Relaxed structures from a DFT study of Ge on Al's site in Al2O3 (R-3c)

They can include metastable forms and reference structures, such as a clean host or a free molecule. Learned potentials proposed many of the starting structures, and made any amorphous part.

A periodic cell (Al75GeO114, charge -3), relaxed in r2SCAN:
190
Lattice="7.1392 9.6176 4.3319 11.8987 -1.3739 -4.3319 -4.7595 10.9915 -4.3319" pbc="T T T"
O 8.07 7.771 -7.621
O 5.072 9.734 -7.62
O 8.273 11.35 -7.622
Ge 7.139 9.619 -7.437
Al 7.139 6.955 -6.212
Al 4.833 10.948 -6.212
Al 9.443 10.949 -6.213
O 8.794 4.223 -5.405
O 6.213 5.488 -5.415
O 10.981 5.503 -5.415
O 8.808 6.735 -5.389
O 4.014 6.75 -5.4
O 1.653 8.347 -5.415
O 11.184 8.346 -5.4
O 3.807 9.613 -5.389
O 1.639 10.882 -5.405
O 11.178 10.881 -5.415
O 4.025 12.484 -5.415
O 8.8 12.505 -5.39
O 10.983 13.749 -5.405
O 6.217 13.758 -5.4
O 8.781 15.004 -5.415
O 6.374 8.195 -5.201
O 8.753 9.667 -5.199
O 6.288 10.991 -5.199
Al 7.139 4.138 -4.581
Al 11.9 4.159 -4.572
Al 0.03 8.225 -4.572
Al 2.393 12.357 -4.581
Al 11.884 12.358 -4.582
Al 9.486 16.471 -4.572
Al 4.749 8.236 -4.521
Al 9.53 8.239 -4.521
Al 7.137 12.379 -4.521
Al 7.139 9.618 -4.283
Al 11.887 1.462 -4.122
Al 4.762 5.502 -4.085
Al 9.514 5.499 -4.09
Al -2.3 9.584 -4.122
Al 2.383 9.62 -4.09
Al 11.891 9.618 -4.084
Al 4.762 13.734 -4.084
Al 9.518 13.735 -4.09
Al 11.827 17.808 -4.122
O 7.864 2.881 -3.254
O 12.629 2.928 -3.257
O 5.683 4.121 -3.252
O 12.627 5.408 -3.253
O 0.749 6.97 -3.253
O -1.4 8.209 -3.257
O 12.627 11.106 -3.252
O 0.942 12.358 -3.253
O 3.106 13.627 -3.252
O 12.61 13.615 -3.254
O 8.041 16.476 -3.253
O 10.187 17.717 -3.257
O 7.943 0.084 -3.248
O 10.25 1.26 -3.237
O 10.431 4.128 -3.238
O 3.104 5.387 -3.25
O 7.861 5.392 -3.249
O 5.442 6.933 -3.162
O 10.26 6.967 -3.238
O 3.282 8.24 -3.238
O 8.086 8.242 -3.209
O 12.821 8.24 -3.25
O 0.738 9.512 -3.238
O 5.474 9.485 -3.209
O 10.312 9.491 -3.161
O -1.656 11.102 -3.237
O 3.118 11.105 -3.249
O 7.856 11.126 -3.209
O 5.662 12.43 -3.161
O 10.437 12.356 -3.249
O 7.873 13.647 -3.239
O -1.519 13.688 -3.249
O 14.992 15.081 -3.248
O 5.491 15.228 -3.25
O 10.247 15.214 -3.238
O 12.821 16.491 -3.237
Al 9.514 2.731 -2.395
Al 14.286 2.72 -2.416
Al 4.757 2.76 -2.408
Al -2.408 6.876 -2.415
Al 2.388 6.875 -2.399
Al 7.135 6.9 -2.405
Al 11.89 6.875 -2.399
Al -0.013 11.004 -2.395
Al 4.787 10.98 -2.406
Al 9.494 10.973 -2.406
Al 14.269 10.985 -2.408
Al 2.39 15.11 -2.408
Al 7.139 15.104 -2.399
Al 11.915 15.118 -2.395
Al 9.538 19.257 -2.415
Al 4.758 -0.008 -1.932
Al 2.382 4.137 -1.946
Al 7.148 4.138 -1.934
Al 11.897 4.123 -1.927
Al 0 8.245 -1.927
Al 14.264 8.239 -1.946
Al 4.782 8.256 -1.902
Al 9.497 8.258 -1.901
Al 2.388 12.35 -1.934
Al 7.138 12.341 -1.902
Al 11.88 12.366 -1.934
Al 16.665 12.369 -1.932
Al -0.007 16.493 -1.932
Al 4.771 16.478 -1.946
Al 9.519 16.486 -1.927
O 4.069 1.504 -1.09
O 1.468 2.783 -1.144
O 6.236 2.757 -1.086
O 4.047 4.031 -1.106
O 8.791 4.011 -1.082
O -0.727 4.07 -1.086
O 1.655 5.62 -1.086
O 6.419 5.598 -1.075
O 11.172 5.603 -1.085
O 15.876 5.58 -1.086
O 8.608 6.849 -1.088
O 3.827 6.876 -1.069
O 13.343 6.868 -1.086
O 1.645 8.133 -1.085
O 6.416 8.128 -1.053
O 11.169 8.121 -1.069
O 15.894 8.124 -1.142
O 4.007 9.729 -1.088
O 8.79 9.737 -1.053
O 13.524 9.734 -1.105
O 1.456 10.991 -1.082
O 6.21 10.989 -1.053
O 10.98 11.005 -1.075
O 15.7 11.017 -1.09
O 4.017 12.251 -1.074
O 8.802 12.275 -1.088
O 13.532 12.267 -1.086
O 1.648 13.831 -1.086
O 6.42 13.857 -1.069
O 11.169 13.853 -1.082
O 3.846 15.09 -1.105
O 8.599 15.118 -1.085
O 1.646 16.333 -1.09
O 6.418 16.366 -1.085
O 4.055 17.947 -1.143
O 6.266 19.204 -1.086
Al 2.445 1.462 -0.226
Al 4.766 5.505 -0.245
Al 9.521 5.495 -0.247
Al 2.377 9.616 -0.247
Al 11.887 9.619 -0.245
Al 16.55 9.632 -0.226
Al 4.763 13.73 -0.245
Al 9.518 13.743 -0.247
Al 2.421 17.761 -0.226
Al 7.139 9.618 -0.077
Al 4.819 2.766 0.238
Al 2.383 6.868 0.242
Al 7.145 6.874 0.239
Al 11.898 6.874 0.243
Al 4.76 10.985 0.239
Al 9.512 10.995 0.239
Al 14.233 11.034 0.239
Al 2.365 15.054 0.239
Al 7.135 15.112 0.242
O 5.516 4.245 1.076
O 3.298 5.49 1.079
O 8.066 5.48 1.073
O 5.472 6.74 1.067
O 10.261 6.752 1.069
O 3.096 8.347 1.069
O 7.889 8.308 1.06
O 12.634 8.355 1.079
O 5.629 9.624 1.06
O 10.465 9.614 1.067
O 3.091 10.884 1.073
O 7.898 10.923 1.059
O 12.603 10.899 1.076
O 5.48 12.501 1.067
O 10.259 12.49 1.073
O 3.297 13.71 1.077
O 8.06 13.755 1.069
O 5.484 15.008 1.079
Al 4.779 8.266 1.885
Al 9.489 8.251 1.885
Al 7.148 12.337 1.885
Al 7.139 9.618 3.096
O 6.144 8.082 3.204
O 8.966 9.525 3.204
O 6.307 11.247 3.204

A periodic cell (Al75GeO114, charge -2, atomic moments summing to 0.6 μB), relaxed in r2SCAN:
190
Lattice="7.1392 9.6176 4.3319 11.8987 -1.3739 -4.3319 -4.7595 10.9915 -4.3319" pbc="T T T"
O 8.059 7.791 -7.605
O 5.096 9.734 -7.605
O 8.261 11.329 -7.605
Ge 7.139 9.618 -7.479
Al 7.142 6.916 -6.22
Al 4.798 10.966 -6.22
Al 9.477 10.971 -6.22
O 8.795 4.22 -5.407
O 6.211 5.484 -5.417
O 10.982 5.497 -5.421
O 8.808 6.733 -5.392
O 4.016 6.751 -5.408
O 1.649 8.35 -5.421
O 11.183 8.347 -5.408
O 3.806 9.615 -5.392
O 1.636 10.883 -5.407
O 11.182 10.881 -5.417
O 4.023 12.488 -5.417
O 8.803 12.506 -5.392
O 6.217 13.756 -5.408
O 10.986 13.751 -5.407
O 8.786 15.007 -5.421
O 6.381 8.228 -5.272
O 8.722 9.656 -5.272
O 6.314 10.97 -5.272
Al 7.14 4.132 -4.579
Al 11.903 4.152 -4.575
Al 0.024 8.225 -4.575
Al 2.387 12.36 -4.58
Al 11.889 12.362 -4.58
Al 9.49 16.476 -4.575
Al 4.758 8.238 -4.548
Al 9.525 8.246 -4.548
Al 7.134 12.37 -4.548
Al 7.139 9.618 -4.281
Al 11.892 1.448 -4.116
Al 4.762 5.498 -4.092
Al 9.515 5.499 -4.094
Al -2.313 9.586 -4.116
Al 2.383 9.619 -4.094
Al 11.895 9.619 -4.092
Al 4.76 13.736 -4.092
Al 9.518 13.736 -4.094
Al 11.837 17.819 -4.116
O 10.248 1.261 -3.251
O 7.864 2.878 -3.254
O 12.63 2.921 -3.262
O 5.682 4.121 -3.253
O 3.106 5.385 -3.254
O 12.628 5.407 -3.256
O 0.748 6.97 -3.256
O -1.407 8.211 -3.262
O 12.821 8.242 -3.253
O -1.653 11.104 -3.251
O 12.628 11.104 -3.253
O 0.939 12.36 -3.254
O 3.107 13.628 -3.253
O 12.614 13.616 -3.254
O 5.49 15.227 -3.253
O 8.041 16.477 -3.256
O 12.821 16.489 -3.251
O 10.193 17.722 -3.262
O 7.954 0.078 -3.243
O 10.435 4.128 -3.248
O 7.863 5.393 -3.247
O 5.456 6.946 -3.189
O 10.254 6.973 -3.242
O 3.291 8.243 -3.242
O 8.076 8.247 -3.23
O 0.736 9.509 -3.248
O 5.483 9.492 -3.23
O 10.294 9.496 -3.189
O 3.117 11.103 -3.247
O 7.858 11.115 -3.23
O 5.667 12.412 -3.189
O 10.436 12.358 -3.247
O 7.872 13.638 -3.243
O -1.531 13.682 -3.244
O 14.993 15.094 -3.243
O 10.246 15.217 -3.248
Al 9.517 2.738 -2.404
Al 14.288 2.73 -2.417
Al 4.756 2.758 -2.409
Al -2.401 6.871 -2.417
Al 2.387 6.874 -2.406
Al 7.137 6.894 -2.414
Al 11.891 6.875 -2.406
Al -0.008 10.999 -2.404
Al 4.781 10.982 -2.414
Al 9.499 10.978 -2.414
Al 14.271 10.984 -2.409
Al 2.39 15.112 -2.409
Al 7.139 15.105 -2.406
Al 11.908 15.117 -2.404
Al 9.53 19.253 -2.417
Al 4.76 0.001 -1.932
Al 2.388 4.139 -1.945
Al 7.144 4.136 -1.932
Al 11.898 4.125 -1.932
Al 0.002 8.243 -1.932
Al 14.259 8.243 -1.945
Al 4.772 8.251 -1.923
Al 9.506 8.252 -1.923
Al 2.389 12.355 -1.932
Al 7.139 12.351 -1.923
Al 11.884 12.363 -1.932
Al 16.656 12.366 -1.932
Al 0 16.486 -1.932
Al 4.769 16.471 -1.945
Al 9.516 16.486 -1.932
O 4.053 1.5 -1.091
O 1.47 2.784 -1.139
O 6.229 2.754 -1.087
O -0.727 4.047 -1.09
O 4.045 4.028 -1.103
O 8.789 4.015 -1.086
O 1.656 5.619 -1.091
O 6.418 5.609 -1.078
O 11.169 5.606 -1.089
O 15.896 5.592 -1.09
O 3.833 6.876 -1.077
O 8.6 6.87 -1.075
O 13.344 6.87 -1.091
O 1.649 8.134 -1.089
O 6.412 8.134 -1.058
O 11.166 8.126 -1.077
O 15.892 8.126 -1.138
O 4.029 9.726 -1.075
O 8.787 9.731 -1.058
O 13.527 9.734 -1.103
O 1.462 10.99 -1.086
O 6.217 10.989 -1.059
O 10.971 10.998 -1.078
O 15.712 11.004 -1.091
O 4.027 12.247 -1.078
O 8.788 12.257 -1.075
O 13.538 12.262 -1.087
O 1.65 13.837 -1.087
O 11.166 13.848 -1.086
O 6.418 13.851 -1.077
O 3.845 15.092 -1.103
O 8.599 15.114 -1.089
O 1.652 16.35 -1.091
O 6.416 16.366 -1.091
O 4.055 17.945 -1.139
O 6.247 19.215 -1.09
Al 2.423 1.442 -0.235
Al 4.765 5.505 -0.247
Al 9.52 5.497 -0.249
Al 2.379 9.616 -0.249
Al 7.139 9.618 -0.192
Al 11.888 9.618 -0.246
Al 16.577 9.622 -0.235
Al 4.764 13.731 -0.247
Al 9.517 13.741 -0.249
Al 2.416 17.79 -0.235
Al 4.807 2.765 0.238
Al 2.382 6.869 0.236
Al 7.141 6.873 0.243
Al 11.898 6.872 0.236
Al 4.761 10.988 0.243
Al 9.515 10.992 0.243
Al 14.24 11.025 0.238
Al 2.37 15.064 0.238
Al 7.137 15.112 0.236
O 5.514 4.249 1.074
O 3.304 5.497 1.079
O 8.065 5.489 1.072
O 5.48 6.756 1.076
O 10.256 6.755 1.067
O 3.101 8.35 1.067
O 7.863 8.351 1.103
O 12.625 8.357 1.079
O 5.68 9.625 1.103
O 10.447 9.613 1.076
O 3.1 10.88 1.072
O 7.874 10.878 1.103
O 12.601 10.895 1.074
O 5.49 12.485 1.076
O 10.251 12.485 1.072
O 3.302 13.71 1.074
O 8.06 13.749 1.067
O 5.487 14.999 1.079
Al 4.753 8.249 1.912
Al 9.518 8.236 1.912
Al 7.146 12.369 1.912
Al 7.139 9.618 2.548
O 6.182 8.165 3.229
O 8.876 9.516 3.229
O 6.359 11.174 3.229

A periodic cell (Al75GeO114, atomic moments summing to 0.9 μB), relaxed in r2SCAN:
190
Lattice="7.1392 9.6176 4.3319 11.8987 -1.3739 -4.3319 -4.7595 10.9915 -4.3319" pbc="T T T"
O 7.949 7.986 -7.604
O 5.321 9.732 -7.604
O 8.147 11.135 -7.604
Ge 7.139 9.618 -6.847
Al 7.144 6.834 -6.244
Al 4.726 11.005 -6.244
Al 9.547 11.013 -6.244
O 8.791 4.229 -5.412
O 6.212 5.48 -5.411
O 10.979 5.496 -5.417
O 4.027 6.755 -5.414
O 8.797 6.752 -5.409
O 6.411 8.295 -5.357
O 1.65 8.352 -5.417
O 11.174 8.353 -5.414
O 3.828 9.614 -5.409
O 8.648 9.648 -5.357
O 1.646 10.881 -5.412
O 6.357 10.909 -5.357
O 11.185 10.883 -5.411
O 4.019 12.489 -5.411
O 8.792 12.486 -5.409
O 6.216 13.744 -5.414
O 10.98 13.742 -5.413
O 8.788 15.004 -5.417
Al 7.14 4.117 -4.569
Al 11.901 4.135 -4.574
Al 0.01 8.234 -4.574
Al 4.749 8.237 -4.558
Al 9.53 8.237 -4.558
Al 2.375 12.366 -4.569
Al 7.139 12.378 -4.558
Al 11.902 12.369 -4.569
Al 9.505 16.483 -4.574
Al 11.89 1.416 -4.111
Al 4.758 5.493 -4.088
Al 9.518 5.494 -4.091
Al -2.339 9.604 -4.111
Al 2.379 9.619 -4.091
Al 7.139 9.617 -4.093
Al 11.901 9.618 -4.088
Al 4.758 13.741 -4.088
Al 9.521 13.739 -4.091
Al 11.866 17.832 -4.111
O 12.63 2.881 -3.256
O 10.439 4.123 -3.25
O 12.627 5.393 -3.251
O 0.736 6.977 -3.251
O -1.44 8.231 -3.256
O 0.73 9.507 -3.25
O 10.248 15.223 -3.25
O 8.054 16.483 -3.251
O 10.227 17.741 -3.256
O 8.023 0.025 -3.241
O 10.249 1.258 -3.244
O 7.866 2.862 -3.248
O 5.682 4.12 -3.247
O 3.108 5.386 -3.249
O 7.866 5.386 -3.248
O 5.479 6.971 -3.231
O 10.248 6.977 -3.245
O 3.298 8.245 -3.245
O 8.066 8.244 -3.238
O 12.819 8.243 -3.249
O 5.486 9.501 -3.238
O 10.261 9.502 -3.231
O -1.655 11.104 -3.244
O 3.111 11.103 -3.248
O 7.864 11.107 -3.238
O 12.628 11.104 -3.248
O 0.925 12.365 -3.248
O 5.678 12.379 -3.231
O 10.44 12.363 -3.248
O -1.611 13.648 -3.241
O 3.107 13.628 -3.247
O 7.871 13.63 -3.245
O 12.625 13.625 -3.248
O 5.489 15.224 -3.249
O 15.004 15.18 -3.241
O 12.823 16.49 -3.244
Al 4.758 2.752 -2.407
Al 9.518 2.75 -2.405
Al 14.281 2.755 -2.409
Al -2.375 6.864 -2.409
Al 2.382 6.871 -2.406
Al 7.138 6.872 -2.405
Al 11.896 6.871 -2.406
Al 0.002 10.991 -2.405
Al 4.762 10.991 -2.405
Al 9.517 10.989 -2.405
Al 14.275 10.988 -2.407
Al 2.384 15.112 -2.407
Al 7.139 15.111 -2.406
Al 11.897 15.111 -2.405
Al 9.511 19.234 -2.409
Al 4.76 0.002 -1.928
Al 2.384 4.13 -1.933
Al 7.14 4.125 -1.924
Al 11.898 4.125 -1.929
Al 0.003 8.242 -1.929
Al 4.76 8.245 -1.919
Al 9.517 8.243 -1.919
Al 14.269 8.243 -1.933
Al 2.382 12.363 -1.924
Al 7.14 12.364 -1.919
Al 11.895 12.364 -1.924
Al 16.655 12.365 -1.928
Al 0.001 16.485 -1.928
Al 4.764 16.479 -1.933
Al 9.516 16.485 -1.929
O 4.038 1.49 -1.084
O 1.463 2.763 -1.104
O 6.218 2.751 -1.082
O -0.729 4.018 -1.086
O 4.034 4.015 -1.086
O 8.79 4.013 -1.083
O 1.652 5.612 -1.085
O 6.411 5.608 -1.08
O 11.168 5.606 -1.085
O 15.922 5.603 -1.085
O 3.837 6.871 -1.08
O 8.596 6.869 -1.079
O 13.351 6.869 -1.085
O 1.651 8.133 -1.085
O 6.41 8.132 -1.076
O 11.168 8.131 -1.08
O 15.913 8.129 -1.104
O 4.03 9.729 -1.078
O 8.789 9.729 -1.076
O 13.543 9.73 -1.086
O 1.46 10.99 -1.083
O 6.217 10.991 -1.076
O 10.975 10.992 -1.08
O 15.728 10.996 -1.084
O 4.03 12.252 -1.08
O 8.79 12.253 -1.078
O 13.545 12.253 -1.082
O 1.653 13.848 -1.082
O 11.167 13.849 -1.083
O 6.412 13.85 -1.08
O 3.84 15.107 -1.086
O 8.598 15.113 -1.085
O 1.651 16.367 -1.084
O 6.413 16.372 -1.085
O 4.041 17.96 -1.104
O 6.224 19.231 -1.086
Al 2.399 1.399 -0.249
Al 4.761 5.5 -0.241
Al 9.52 5.496 -0.242
Al 2.379 9.617 -0.242
Al 7.139 9.617 -0.236
Al 11.894 9.617 -0.241
Al 16.627 9.622 -0.25
Al 4.762 13.736 -0.241
Al 9.518 13.74 -0.242
Al 2.392 17.832 -0.249
Al 4.775 2.757 0.242
Al 2.379 6.872 0.239
Al 7.139 6.869 0.243
Al 11.896 6.868 0.239
Al 4.758 10.991 0.243
Al 9.519 10.992 0.243
Al 14.262 11.001 0.242
Al 2.379 15.095 0.242
Al 7.141 15.112 0.239
O 5.496 4.241 1.082
O 3.304 5.501 1.083
O 8.062 5.493 1.081
O 5.489 6.763 1.088
O 10.25 6.756 1.077
O 3.106 8.354 1.077
O 7.867 8.354 1.088
O 12.621 8.355 1.083
O 5.681 9.619 1.088
O 10.436 9.616 1.088
O 3.106 10.88 1.08
O 7.869 10.879 1.088
O 12.617 10.883 1.082
O 5.492 12.473 1.088
O 10.249 12.479 1.08
O 3.304 13.728 1.082
O 8.062 13.742 1.077
O 5.491 14.997 1.083
Al 4.754 8.248 1.92
Al 9.518 8.236 1.92
Al 7.145 12.368 1.92
Al 7.139 9.617 2.41
O 6.22 8.244 3.267
O 8.788 9.508 3.267
O 6.409 11.1 3.267

A periodic cell (Al31GeO48, charge +1), relaxed in HSE06:
80
Lattice="-4.7595 -8.2436 0 -9.5189 0 0 -4.7595 -2.7479 -8.6638" pbc="T T T"
Al -14.276 -8.245 -8.424
Al -9.533 -8.225 -8.439
Al -11.872 -4.118 -8.439
Al -7.145 -4.147 -8.44
O -13.346 -9.626 -7.585
O -8.614 -9.622 -7.567
O -15.936 -8.36 -7.584
O -11.172 -8.366 -7.579
O -8.791 -6.759 -7.585
O -13.546 -6.748 -7.585
O -10.973 -5.492 -7.586
O -6.204 -5.495 -7.58
O -13.542 -4.213 -7.565
O -8.784 -4.237 -7.585
O -6.394 -2.652 -7.566
O -11.174 -2.628 -7.579
Al -11.887 -6.865 -6.743
Al -7.145 -6.866 -6.743
Al -9.516 -2.76 -6.743
Ge -4.756 -2.747 -6.729
Al -16.617 -9.597 -6.252
Al -11.937 -9.596 -6.252
Al -14.276 -5.544 -6.252
Al -9.518 -5.498 -6.257
O -14.993 -9.732 -5.414
O -10.252 -9.748 -5.424
O -12.631 -8.124 -5.414
O -7.866 -8.137 -5.419
O -15.204 -6.882 -5.414
O -10.44 -6.874 -5.419
O -12.627 -5.609 -5.419
O -7.863 -5.611 -5.42
O -10.246 -4.01 -5.419
O -5.47 -4.01 -5.426
O -12.828 -2.738 -5.423
O -8.057 -2.748 -5.419
Al -14.276 -8.245 -4.562
Al -9.507 -8.229 -4.569
Al -11.886 -4.14 -4.569
Al -7.155 -4.124 -4.57
Al -11.897 -6.874 -4.09
Al -7.133 -6.869 -4.089
Al -9.52 -2.747 -4.089
Al -4.757 -2.748 -4.031
O -10.968 -8.251 -3.26
O -8.784 -6.984 -3.25
O -6.405 -5.375 -3.26
O -8.594 -4.119 -3.251
O -11.176 -2.862 -3.259
O -6.212 -8.244 -3.247
O -13.547 -6.984 -3.247
O -11.171 -5.386 -3.25
O -3.833 -4.126 -3.249
O -6.412 -2.86 -3.249
O -8.79 -1.261 -3.247
O -4.026 -1.258 -3.248
Al -9.516 -5.497 -2.416
Al -4.759 -5.503 -2.413
Al -7.141 -1.37 -2.414
Al -2.37 -1.374 -2.413
Al -14.276 -8.245 -1.924
Al -9.511 -8.245 -1.923
Al -11.9 -4.129 -1.922
Al -7.141 -4.118 -1.922
O -12.624 -8.356 -1.078
O -7.857 -8.36 -1.076
O -10.237 -6.76 -1.087
O -5.489 -6.761 -1.078
O -12.825 -5.504 -1.075
O -8.064 -5.49 -1.086
O -10.249 -4.244 -1.086
O -5.487 -4.236 -1.087
O -7.868 -2.63 -1.076
O -3.106 -2.64 -1.087
O -10.437 -1.377 -1.077
O -5.679 -1.375 -1.086
Al -11.879 -6.873 -0.263
Al -7.144 -6.857 -0.263
Al -9.525 -2.764 -0.262
Al -4.757 -2.75 -0.243

A periodic cell (Al31GeO48, net moment 1 μB), relaxed in HSE06:
80
Lattice="-4.7595 -8.2436 0 -9.5189 0 0 -4.7595 -2.7479 -8.6638" pbc="T T T"
Al -14.276 -8.245 -8.42
Al -9.524 -8.209 -8.443
Al -11.862 -4.135 -8.443
Al -7.164 -4.147 -8.443
O -13.383 -9.606 -7.576
O -8.517 -9.489 -7.604
O -11.164 -8.365 -7.577
O -15.901 -8.337 -7.576
O -13.544 -6.79 -7.577
O -8.782 -6.742 -7.589
O -10.963 -5.511 -7.589
O -6.208 -5.49 -7.577
O -13.474 -4.366 -7.604
O -8.804 -4.237 -7.589
O -11.178 -2.634 -7.578
O -6.559 -2.634 -7.604
Ge -4.757 -2.748 -6.853
Al -11.894 -6.874 -6.741
Al -7.136 -6.867 -6.741
Al -9.52 -2.751 -6.741
Al -9.516 -5.497 -6.259
Al -16.629 -9.596 -6.247
Al -11.929 -9.607 -6.247
Al -14.269 -5.53 -6.247
O -14.995 -9.73 -5.406
O -10.295 -9.707 -5.365
O -12.632 -8.127 -5.406
O -7.865 -8.126 -5.409
O -15.202 -6.88 -5.406
O -10.438 -6.87 -5.418
O -12.618 -5.615 -5.408
O -7.866 -5.61 -5.417
O -5.483 -4.068 -5.364
O -10.246 -4.013 -5.418
O -8.067 -2.753 -5.408
O -12.772 -2.718 -5.364
Al -14.276 -8.245 -4.563
Al -9.518 -8.234 -4.567
Al -11.887 -4.128 -4.567
Al -7.146 -4.129 -4.567
Al -11.897 -6.87 -4.089
Al -7.137 -6.872 -4.089
Al -9.515 -2.749 -4.089
Al -4.757 -2.75 -4.101
O -8.792 -6.979 -3.254
O -11.163 -5.382 -3.254
O -8.594 -4.129 -3.254
O -10.983 -8.235 -3.232
O -6.213 -8.245 -3.244
O -13.548 -6.984 -3.244
O -6.414 -5.397 -3.232
O -3.827 -4.118 -3.249
O -11.153 -2.859 -3.232
O -6.407 -2.869 -3.249
O -8.789 -1.261 -3.244
O -4.037 -1.258 -3.249
Al -9.517 -5.498 -2.409
Al -4.749 -5.495 -2.418
Al -7.139 -1.385 -2.417
Al -2.384 -1.37 -2.418
Al -14.276 -8.245 -1.917
Al -9.525 -8.244 -1.933
Al -11.892 -4.116 -1.933
Al -7.133 -4.13 -1.933
O -12.63 -8.358 -1.063
O -7.879 -8.361 -1.108
O -10.246 -6.758 -1.087
O -5.484 -6.764 -1.064
O -12.814 -5.484 -1.109
O -8.062 -5.498 -1.087
O -10.243 -4.238 -1.087
O -5.483 -4.236 -1.085
O -7.857 -2.649 -1.109
O -3.108 -2.636 -1.085
O -10.437 -1.371 -1.064
O -5.681 -1.378 -1.085
Al -7.162 -6.873 -0.253
Al -11.887 -6.849 -0.253
Al -9.503 -2.769 -0.253
Al -4.757 -2.749 -0.243

A periodic cell (Al31GeO48, charge -1), relaxed in HSE06:
80
Lattice="-4.7595 -8.2436 0 -9.5189 0 0 -4.7595 -2.7479 -8.6638" pbc="T T T"
Al -14.276 -8.245 -8.421
Al -9.516 -8.195 -8.44
Al -11.854 -4.149 -8.439
Al -7.179 -4.147 -8.439
O -13.424 -9.585 -7.567
O -8.432 -9.349 -7.616
O -11.16 -8.369 -7.577
O -15.861 -8.31 -7.567
O -13.541 -6.837 -7.568
O -8.772 -6.72 -7.591
O -10.95 -5.531 -7.591
O -6.206 -5.485 -7.577
O -13.396 -4.513 -7.617
O -8.828 -4.239 -7.592
O -11.183 -2.636 -7.577
O -6.723 -2.629 -7.619
Ge -4.756 -2.747 -7.011
Al -11.9 -6.884 -6.741
Al -7.124 -6.868 -6.742
Al -9.525 -2.74 -6.742
Al -9.517 -5.497 -6.261
Al -16.649 -9.596 -6.243
Al -11.918 -9.625 -6.244
Al -14.26 -5.513 -6.244
O -15 -9.729 -5.397
O -12.63 -8.132 -5.397
O -7.859 -8.111 -5.394
O -15.198 -6.877 -5.397
O -10.436 -6.87 -5.416
O -12.609 -5.626 -5.395
O -7.867 -5.609 -5.415
O -10.247 -4.015 -5.416
O -8.082 -2.755 -5.395
O -10.329 -9.678 -5.321
O -5.49 -4.114 -5.318
O -12.728 -2.702 -5.319
Al -14.276 -8.245 -4.565
Al -9.523 -8.241 -4.568
Al -11.889 -4.12 -4.567
Al -7.138 -4.131 -4.568
Al -4.757 -2.749 -4.175
Al -11.897 -6.869 -4.088
Al -7.138 -6.874 -4.087
Al -9.513 -2.749 -4.088
O -8.798 -6.976 -3.257
O -11.157 -5.379 -3.257
O -8.595 -4.136 -3.258
O -3.822 -4.111 -3.252
O -6.403 -2.877 -3.251
O -4.046 -1.258 -3.252
O -10.995 -8.223 -3.21
O -6.211 -8.246 -3.237
O -13.549 -6.985 -3.238
O -6.418 -5.413 -3.211
O -11.136 -2.855 -3.21
O -8.79 -1.259 -3.238
Al -9.517 -5.498 -2.409
Al -4.739 -5.487 -2.419
Al -7.137 -1.396 -2.419
Al -2.396 -1.366 -2.42
Al -14.277 -8.244 -1.905
Al -9.535 -8.246 -1.943
Al -11.888 -4.106 -1.943
Al -7.127 -4.139 -1.943
O -7.895 -8.359 -1.137
O -10.249 -6.755 -1.091
O -12.804 -5.471 -1.137
O -8.063 -5.502 -1.091
O -10.239 -4.237 -1.091
O -5.479 -4.236 -1.086
O -7.851 -2.663 -1.138
O -3.11 -2.632 -1.085
O -5.683 -1.381 -1.085
O -12.634 -8.357 -1.045
O -5.483 -6.768 -1.046
O -10.435 -1.368 -1.047
Al -7.184 -6.883 -0.245
Al -11.885 -6.825 -0.243
Al -9.483 -2.783 -0.245
Al -4.757 -2.749 -0.242

A periodic cell (Al31GeO48, charge -2, net moment 1 μB), relaxed in HSE06:
80
Lattice="-4.7595 -8.2436 0 -9.5189 0 0 -4.7595 -2.7479 -8.6638" pbc="T T T"
Al -14.275 -8.245 -8.415
Al -9.519 -8.18 -8.444
Al -11.839 -4.152 -8.444
Al -7.191 -4.157 -8.444
O -13.436 -9.579 -7.565
O -8.407 -9.288 -7.595
O -11.16 -8.37 -7.575
O -15.851 -8.302 -7.567
O -13.539 -6.85 -7.566
O -8.765 -6.712 -7.589
O -10.947 -5.54 -7.588
O -6.206 -5.485 -7.575
O -13.357 -4.562 -7.597
O -8.838 -4.237 -7.588
O -11.182 -2.635 -7.574
O -6.789 -2.641 -7.593
Ge -4.757 -2.748 -7.466
Al -11.909 -6.889 -6.727
Al -7.115 -6.875 -6.728
Al -9.524 -2.729 -6.726
Al -9.517 -5.497 -6.26
Al -16.691 -9.625 -6.22
Al -11.875 -9.646 -6.22
Al -14.264 -5.464 -6.222
O -15.008 -9.723 -5.386
O -12.631 -8.141 -5.387
O -7.854 -8.106 -5.38
O -15.19 -6.873 -5.387
O -10.432 -6.865 -5.411
O -12.607 -5.635 -5.38
O -7.874 -5.607 -5.412
O -10.244 -4.021 -5.412
O -8.09 -2.752 -5.379
O -10.345 -9.641 -5.283
O -5.515 -4.145 -5.283
O -12.689 -2.707 -5.28
Al -9.522 -8.241 -4.56
Al -11.889 -4.122 -4.56
Al -7.139 -4.131 -4.56
Al -14.276 -8.245 -4.529
Al -4.757 -2.75 -4.3
Al -11.901 -6.873 -4.081
Al -7.133 -6.875 -4.081
Al -9.516 -2.744 -4.08
O -3.825 -4.116 -3.253
O -6.406 -2.873 -3.253
O -4.04 -1.257 -3.252
O -10.984 -8.209 -3.202
O -6.212 -8.244 -3.223
O -13.547 -6.984 -3.223
O -8.792 -6.969 -3.249
O -11.154 -5.387 -3.249
O -6.436 -5.411 -3.204
O -8.604 -4.135 -3.249
O -11.13 -2.871 -3.202
O -8.791 -1.261 -3.223
Al -9.517 -5.498 -2.401
Al -4.75 -5.481 -2.432
Al -7.127 -1.391 -2.432
Al -2.395 -1.378 -2.432
Al -9.529 -8.252 -1.947
Al -11.896 -4.108 -1.947
Al -7.124 -4.131 -1.947
Al -14.276 -8.244 -1.791
O -12.554 -8.352 -1.087
O -7.892 -8.36 -1.133
O -10.237 -6.756 -1.086
O -5.527 -6.701 -1.089
O -12.806 -5.473 -1.135
O -8.067 -5.492 -1.086
O -10.245 -4.247 -1.086
O -5.481 -4.218 -1.082
O -7.851 -2.661 -1.135
O -3.125 -2.643 -1.082
O -10.469 -1.44 -1.089
O -5.666 -1.388 -1.082
Al -7.201 -6.875 -0.23
Al -11.868 -6.812 -0.231
Al -9.481 -2.803 -0.232
Al -4.757 -2.749 -0.237
